Relaxed structures: GaAl4As5

Films of GaAl4As5 with (100) faces were cut to different thicknesses. Each has the bulk's composition, and bare surfaces. Indices refer to the conventional cell of the ordered crystal (Imm2). On the cubic axes of the simpler crystal in which Al and Ga aren't told apart, (100) is of the type {110}. The in-plane lattice was held at the bulk's, and all atoms relaxed.

The (100) surface of GaAl4As5 (Imm2), 4.0 Å film, relaxed in PBEsol (GPAW):
20
Lattice="5.683 0 0 0 20.1038 0 0 0 15.0114" pbc="T T F"
As 1.652 2.013 6.256
As 1.656 6.031 6.267
As 1.659 10.052 6.262
As 1.656 14.073 6.267
As 1.652 18.091 6.256
Ga 2.62 0 7.253
Al 2.6 4.019 7.275
Al 2.608 8.041 7.267
Al 2.608 12.063 7.267
Al 2.6 16.084 7.275
Al 5.45 2.011 7.745
Al 5.441 6.032 7.737
Al 5.441 14.071 7.737
Al 5.45 18.093 7.745
Ga 5.461 10.052 7.758
As 4.501 0 8.749
As 4.497 4.021 8.744
As 4.497 16.083 8.744
As 4.494 8.039 8.755
As 4.494 12.065 8.755

The (100) surface of GaAl4As5 (Imm2), 6.0 Å film, relaxed in PBEsol (GPAW):
30
Lattice="5.683 0 0 0 20.1038 0 0 0 17.0228" pbc="T T F"
As 1.397 2.013 6.271
As 1.397 6.034 6.277
As 1.39 10.052 6.253
As 1.397 14.07 6.277
As 1.397 18.091 6.271
Ga 2.627 0 6.9
Al 2.612 4.024 6.916
Al 2.615 8.048 6.899
Al 2.615 12.056 6.899
Al 2.612 16.079 6.916
As 4.501 0 8.511
Al 0.278 2.02 8.511
As 4.485 4.03 8.511
Al 0.281 6.037 8.511
As 4.473 8.04 8.511
Ga 0.28 10.052 8.511
As 4.473 12.064 8.511
Al 0.281 14.066 8.511
As 4.485 16.074 8.511
Al 0.278 18.083 8.511
Ga 2.627 0 10.122
Al 2.612 4.024 10.107
Al 2.615 8.048 10.124
Al 2.615 12.056 10.124
Al 2.612 16.079 10.107
As 1.397 6.034 10.746
As 1.397 14.07 10.746
As 1.397 2.013 10.752
As 1.39 10.052 10.77
As 1.397 18.091 10.752

The (100) surface of GaAl4As5 (Imm2), 8.0 Å film, relaxed in PBEsol (GPAW):
40
Lattice="5.683 0 0 0 20.1038 0 0 0 19.0343" pbc="T T F"
As 1.402 2.015 6.244
As 1.402 18.089 6.244
As 1.399 6.035 6.256
As 1.389 10.052 6.252
As 1.399 14.069 6.256
Ga 2.56 0 7.001
Al 2.541 4.026 7.031
Al 2.541 8.047 7.024
Al 2.541 12.057 7.024
Al 2.541 16.078 7.031
Al 0.169 2.014 8.376
Al 0.17 6.034 8.384
Ga 0.159 10.052 8.401
Al 0.17 14.07 8.384
Al 0.169 18.09 8.376
As 4.427 0 8.563
As 4.416 4.023 8.574
As 4.407 8.034 8.581
As 4.407 12.07 8.581
As 4.416 16.08 8.574
As 1.565 2.018 10.453
As 1.575 6.028 10.46
As 1.586 10.052 10.471
As 1.575 14.075 10.46
As 1.565 18.086 10.453
Ga 3.001 0 10.633
Al 3.011 4.018 10.65
Al 3.01 8.038 10.659
Al 3.01 12.065 10.659
Al 3.011 16.086 10.65
Al 5.382 2.005 12.011
Al 5.382 6.026 12.004
Ga 5.402 10.052 12.033
Al 5.382 14.078 12.004
Al 5.382 18.099 12.011
As 4.231 0 12.783
As 4.241 4.017 12.778
As 4.243 8.037 12.79
As 4.243 12.067 12.79
As 4.241 16.087 12.778
